Monoclinic CsRbAg2S6 from first principles

This crystal was derived from CsAgS3 (C2/c) by replacing 50% of the Cs by Rb in an ordered pattern.

The geometry is from HSE06 (VASP, 450 eV cutoff) under symmetry constraints. Values from r2SCAN (VASP) and the machine-learned potential PET-OMat-S+D3(BJ) follow a separate relaxation.

Computing times, on virtual CPUs of a shared Intel Xeon server
Method | k-points | One run
HSE06 (VASP) | 3×3×2 | not given
r2SCAN (VASP) | 5×5×4 | not given
TPSS (Quantum ESPRESSO) | 5×5×4 | 4.8 min on 8 CPUs
TASK (VASP) | 5×5×4 | not given
r2SCAN50 (VASP) | 3×3×2 | not given
PET-OMat-S+D3(BJ) | n/a | under 1 s on 1 CPU
One run is the wall time to compute the 10-atom cell from scratch, at fixed geometry with those k-points, plus any analysis of its bands, orbitals and charges, which differs between methods. Semilocal runs correct the energies, forces and stresses of HSE06 (VASP) for a coarse k-mesh, and a single run's time leaves them out.

The formation energy's elemental references include the S8 molecule. The HSE06 k-mesh is coarse, which can put its gap about 0.05 eV off.

data_CsRbAg2S6
_symmetry_space_group_name_H-M 'C2'
_symmetry_Int_Tables_number 5
_cell_length_a 6.277
_cell_length_b 13.394
_cell_length_c 7.655
_cell_angle_alpha 90
_cell_angle_beta 108.96
_cell_angle_gamma 90
loop_
_atom_site_label
_atom_site_fract_x
_atom_site_fract_y
_atom_site_fract_z
S1 0 0.8272 0.5
S2 0 0.176 0
S3 0.2499 0.4172 0.3294
S4 0.2504 0.0871 0.1725
Ag1 0 0.4358 0.5
Ag2 0 0.5641 0
Rb1 0 0.1406 0.5
Cs1 0 0.8477 0

Band gap (eV): HSE06 gives 2.45, r2SCAN gives 1.51
Formation energy (eV/atom): HSE06 gives −0.479, r2SCAN gives −0.538, PET-OMat-S+D3(BJ) gives −0.528
Volume per atom (Å³): HSE06 gives 30.43, r2SCAN gives 28.05, PET-OMat-S+D3(BJ) gives 26.51
Bulk modulus (GPa): PET-OMat-S+D3(BJ) gives 19

In HSE06 the gap is indirect. r2SCAN50 typically makes a semiconductor's gap 2.2 eV too wide. The hybrid r2SCAN50 in the program VASP disagrees on the band gap, giving 4.86 eV. Local-orbital LDA in the program SIESTA disagrees on the band gap, giving 0.86 eV.

At 0 K, PET-OMat-S+D3(BJ) finds no imaginary vibration in a supercell of 80 atoms.